Relaxed structures: GeO2

In GeO2, one Ge atom in 8 was replaced by Rh or Ta. All runs used one cell of 24 atoms, in which the atoms and the lattice relaxed.

GeO2 (P42/mnm), relaxed in r2SCAN+D3(BJ)-ATM:
{"group": "P4_2/mnm", "cell": {"a": 4.401, "c": 2.868}, "sites": [["Ge", "2a", 0, 0, 0], ["O", "4g", 0.1942, 0.1942, 0.5]]}

Rh substituting for Ge in GeO2 (P42/mnm), 1 in 8, spin-polarized, relaxed in r2SCAN:
{"group": "Immm", "cell": {"a": 6.246, "b": 6.257, "c": 11.619}, "sites": [["Ge", "2c", 0, 0, 0.5], ["Ge", "4i", 0, 0, 0.2522], ["Ge", "4j", 0, 0.5, 0.1269], ["Ge", "4j", 0, 0.5, 0.3746], ["O", "4g", 0, 0.3104, 0], ["O", "4h", 0, 0.3071, 0.5], ["O", "8l", 0, 0.3058, 0.2497], ["O", "8m", 0.1939, 0, 0.3763], ["O", "8m", 0.1981, 0, 0.1317], ["Rh", "2a", 0, 0, 0]]}

Rh substituting for Ge in GeO2 (P42/mnm), 1 in 8, spin-polarized, relaxed in PBEsol:
{"group": "Immm", "cell": {"a": 6.265, "b": 6.272, "c": 11.67}, "sites": [["Ge", "2c", 0, 0, 0.5], ["Ge", "4i", 0, 0, 0.252], ["Ge", "4j", 0, 0.5, 0.1266], ["Ge", "4j", 0, 0.5, 0.3748], ["O", "4g", 0, 0.3097, 0], ["O", "4h", 0, 0.3072, 0.5], ["O", "8l", 0, 0.3063, 0.2498], ["O", "8m", 0.1937, 0, 0.3762], ["O", "8m", 0.1969, 0, 0.1306], ["Rh", "2a", 0, 0, 0]]}

Rh substituting for Ge in GeO2 (P42/mnm), 1 in 8, spin-polarized, relaxed in r2SCAN+D3(BJ)-ATM:
{"group": "Immm", "cell": {"a": 6.234, "b": 6.245, "c": 11.608}, "sites": [["Ge", "2c", 0, 0, 0.5], ["Ge", "4i", 0, 0, 0.2522], ["Ge", "4j", 0, 0.5, 0.1269], ["Ge", "4j", 0, 0.5, 0.3746], ["O", "4g", 0, 0.3104, 0], ["O", "4h", 0, 0.307, 0.5], ["O", "8l", 0, 0.3057, 0.2497], ["O", "8m", 0.1941, 0, 0.3763], ["O", "8m", 0.1983, 0, 0.1317], ["Rh", "2a", 0, 0, 0]]}

Ta substituting for Ge in GeO2 (P42/mnm), 1 in 8, spin-polarized, relaxed in r2SCAN:
{"group": "Immm", "cell": {"a": 6.256, "b": 6.33, "c": 11.727}, "sites": [["Ge", "2c", 0, 0, 0.5], ["Ge", "4i", 0, 0, 0.2548], ["Ge", "4j", 0, 0.5, 0.1267], ["Ge", "4j", 0, 0.5, 0.3727], ["O", "4g", 0, 0.3136, 0], ["O", "4h", 0, 0.3087, 0.5], ["O", "8l", 0, 0.3058, 0.2485], ["O", "8m", 0.1939, 0, 0.3776], ["O", "8m", 0.1986, 0, 0.1348], ["Ta", "2a", 0, 0, 0]]}

Ta substituting for Ge in GeO2 (P42/mnm), 1 in 8, spin-polarized, relaxed in PBEsol:
{"group": "Immm", "cell": {"a": 6.312, "b": 6.356, "c": 11.797}, "sites": [["Ge", "2c", 0, 0, 0.5], ["Ge", "4i", 0, 0, 0.2553], ["Ge", "4j", 0, 0.5, 0.1268], ["Ge", "4j", 0, 0.5, 0.3733], ["O", "4g", 0, 0.3125, 0], ["O", "4h", 0, 0.3084, 0.5], ["O", "8l", 0, 0.3057, 0.2493], ["O", "8m", 0.1946, 0, 0.3774], ["O", "8m", 0.1969, 0, 0.1317], ["Ta", "2a", 0, 0, 0]]}

Ta substituting for Ge in GeO2 (P42/mnm), 1 in 8, spin-polarized, relaxed in r2SCAN+D3(BJ)-ATM:
{"group": "Immm", "cell": {"a": 6.243, "b": 6.317, "c": 11.715}, "sites": [["Ge", "2c", 0, 0, 0.5], ["Ge", "4i", 0, 0, 0.2548], ["Ge", "4j", 0, 0.5, 0.1267], ["Ge", "4j", 0, 0.5, 0.3727], ["O", "4g", 0, 0.3137, 0], ["O", "4h", 0, 0.3085, 0.5], ["O", "8l", 0, 0.3056, 0.2486], ["O", "8m", 0.1941, 0, 0.3776], ["O", "8m", 0.1988, 0, 0.1348], ["Ta", "2a", 0, 0, 0]]}
